Relaxed structures: SnZrBr6

Sheets with different numbers of (010) layers were taken from layered SnZrBr6, stacked as in the bulk. Indices refer to the conventional cell of the ordered crystal (C2/m). Each sheet stands free in vacuum, and its atoms and in-plane lattice relaxed.

A sheet of SnZrBr6 (C2/m), 1 layer, unstable to distortion according to a learned potential, relaxed in HSE06+D3 (VASP):
8
Lattice="6.9532 -0.0074 0 -2.0166 6.6544 0 0 0 16.8067" pbc="T T F"
Br 1.109 1.493 6.535
Br 3.828 5.154 6.535
Zr 0 0 8.403
Br 4.857 1.55 8.403
Sn 2.468 3.324 8.403
Br 0.08 5.097 8.403
Br 1.109 1.493 10.272
Br 3.828 5.154 10.272

A sheet of SnZrBr6 (C2/m), 1 layer, unstable to distortion according to a learned potential, relaxed in rVV10 (our DFT code):
8
Lattice="7.0076 -0.0229 0 -2.0471 6.7019 0 0 0 16.8067" pbc="T T F"
Br 1.118 1.505 6.498
Br 3.843 5.174 6.498
Zr 0 0 8.403
Br 4.883 1.555 8.403
Sn 2.48 3.34 8.403
Br 0.077 5.124 8.403
Br 1.118 1.505 10.308
Br 3.843 5.174 10.308

A sheet of SnZrBr6 (C2/m), 1 layer, unstable to distortion according to a learned potential, relaxed in r2SCAN+D3(BJ) (our DFT code):
8
Lattice="6.9367 -0.0137 0 -2.0178 6.6367 0 0 0 16.8067" pbc="T T F"
Br 1.112 1.497 6.529
Br 3.807 5.126 6.529
Zr 0 0 8.403
Br 4.832 1.55 8.403
Sn 2.459 3.312 8.403
Br 0.087 5.073 8.403
Br 1.112 1.497 10.278
Br 3.807 5.126 10.278

A sheet of SnZrBr6 (C2/m), 2 layers, relaxed in HSE06+D3 (VASP):
16
Lattice="6.9723 -0.0025 0 -2.0177 6.6354 0 0 0 22.4849" pbc="T T F"
Br 1.097 1.505 6.367
Br 3.858 5.128 6.367
Zr 0 0 8.229
Br 4.851 1.521 8.237
Sn 2.477 3.316 8.246
Br 0.103 5.112 8.237
Br 1.074 1.519 10.098
Br 3.88 5.113 10.098
Br 4.56 1.518 12.387
Br 0.394 5.115 12.387
Br 1.365 1.522 14.248
Sn -1.009 3.318 14.238
Br 3.589 5.111 14.248
Zr 3.486 -0.001 14.256
Br 4.583 1.504 16.118
Br 0.371 5.129 16.118

A sheet of SnZrBr6 (C2/m), 2 layers, relaxed in rVV10 (our DFT code):
16
Lattice="7.0398 -0.008 0 -2.0425 6.6575 0 0 0 22.4849" pbc="T T F"
Br 1.079 1.564 6.51
Br 3.919 5.086 6.51
Zr 0 0 8.384
Br 4.842 1.464 8.354
Br 0.155 5.186 8.354
Sn 2.499 3.325 8.455
Br 1.015 1.552 10.317
Br 3.982 5.098 10.317
Br 4.535 1.548 12.168
Br 0.462 5.102 12.168
Sn -1.021 3.329 14.03
Zr 3.52 -0.004 14.101
Br 1.322 1.468 14.131
Br 3.675 5.182 14.131
Br 4.598 1.56 15.975
Br 0.399 5.09 15.975

A sheet of SnZrBr6 (C2/m), 2 layers, relaxed in r2SCAN+D3(BJ) (our DFT code):
16
Lattice="6.9595 -0.005 0 -2.0164 6.6063 0 0 0 22.4849" pbc="T T F"
Br 1.09 1.528 6.486
Br 3.853 5.073 6.486
Zr 0 0 8.344
Br 4.811 1.496 8.334
Br 0.132 5.105 8.334
Sn 2.472 3.301 8.383
Br 1.048 1.529 10.23
Br 3.896 5.072 10.23
Br 4.527 1.527 12.255
Br 0.416 5.075 12.255
Zr 3.48 -0.002 14.141
Sn -1.008 3.303 14.101
Br 1.331 1.499 14.151
Br 3.612 5.103 14.151
Br 4.57 1.526 15.999
Br 0.374 5.076 15.999
